Relaxed structures: Mg3Cd2ZnSe6

The Zn and Cd atoms of Mg3Cd2ZnSe6 were arranged in different patterns on the sites that they share. All patterns used one cell of 24 atoms with 6 of these sites, and the atoms and the lattice relaxed.

Mg3Cd2ZnSe6 (P1), Cm order with 40% unlike pairs, relaxed in PBEsol (VASP):
24
Lattice="-7.7622 2.0997 -0.0047 -0.0002 8.3982 0.0003 2.6364 -4.1995 -9.6361" pbc="T T T"
Se -1.654 -2.099 -8.895
Se -1.654 2.101 -8.895
Se -5.312 0 -8.217
Se -5.312 4.199 -8.217
Cd -3.915 2.099 -7.543
Cd -3.915 6.298 -7.543
Cd 0.148 -2.101 -6.96
Cd 0.148 2.098 -6.96
Se -0.032 -0.001 -5.387
Se -0.032 4.198 -5.386
Se -3.609 2.099 -4.93
Se -3.609 6.298 -4.929
Mg -2.329 -0.001 -4.244
Mg -2.329 4.199 -4.244
Mg -5.86 2.099 -3.693
Mg -5.86 6.299 -3.693
Se -6.01 4.199 -2.204
Se -6.01 8.398 -2.204
Se -1.95 0 -1.709
Se -1.95 4.199 -1.709
Mg -0.595 2.1 -1.086
Mg -0.595 6.299 -1.086
Zn -4.147 4.201 -0.587
Zn -4.147 8.4 -0.586

Mg3Cd2ZnSe6 (P1), P1 order with 50% unlike pairs, relaxed in PBEsol (VASP):
24
Lattice="-7.7249 2.101 -0.0048 0.0072 8.4306 0 2.6207 -4.2131 -9.633" pbc="T T T"
Se -1.712 2.09 -8.709
Se -1.729 -2.091 -8.526
Se -5.185 4.335 -8.166
Se -5.352 -0.131 -8.119
Cd -4.03 2.069 -7.463
Zn -3.962 6.345 -7.453
Zn 0.182 -2.136 -6.959
Cd 0.212 2.135 -6.932
Se 0.028 -0.115 -5.558
Se -0.023 4.333 -5.503
Se -3.622 6.331 -5.025
Se -3.544 2.1 -4.883
Mg -2.251 -0.041 -4.344
Mg -2.292 4.254 -4.301
Mg -5.856 2.077 -3.774
Mg -5.867 6.343 -3.766
Se -6.058 4.202 -2.352
Se -6.057 8.433 -2.306
Se -1.846 0.003 -1.803
Se -1.793 4.211 -1.767
Mg -0.552 2.079 -1.05
Mg -0.567 6.35 -1.045
Cd -4.126 4.156 -0.557
Cd -4.141 8.483 -0.513

Mg3Cd2ZnSe6 (P1), Cm order with 50% unlike pairs, relaxed in PBEsol (VASP):
24
Lattice="-7.7576 2.1008 -0.0055 -0.0003 8.402 0.0004 2.6339 -4.2015 -9.6295" pbc="T T T"
Se -1.642 -2.101 -8.595
Se -1.642 2.1 -8.594
Se -5.438 0 -8.143
Se -5.439 4.201 -8.143
Cd -4.021 2.1 -7.447
Cd -4.021 6.301 -7.447
Zn 0.172 -2.099 -6.944
Zn 0.172 2.102 -6.943
Se 0.018 0.001 -5.609
Se 0.018 4.202 -5.609
Se -3.595 2.1 -4.864
Se -3.595 6.301 -4.863
Mg -2.238 0 -4.342
Mg -2.238 4.201 -4.342
Mg -5.919 2.1 -3.766
Mg -5.92 6.301 -3.766
Se -6.085 4.201 -2.298
Se -6.086 8.402 -2.298
Se -1.811 0 -1.813
Se -1.811 4.201 -1.813
Mg -0.576 2.1 -1.055
Mg -0.576 6.301 -1.055
Cd -4.113 4.201 -0.544
Cd -4.113 8.401 -0.544
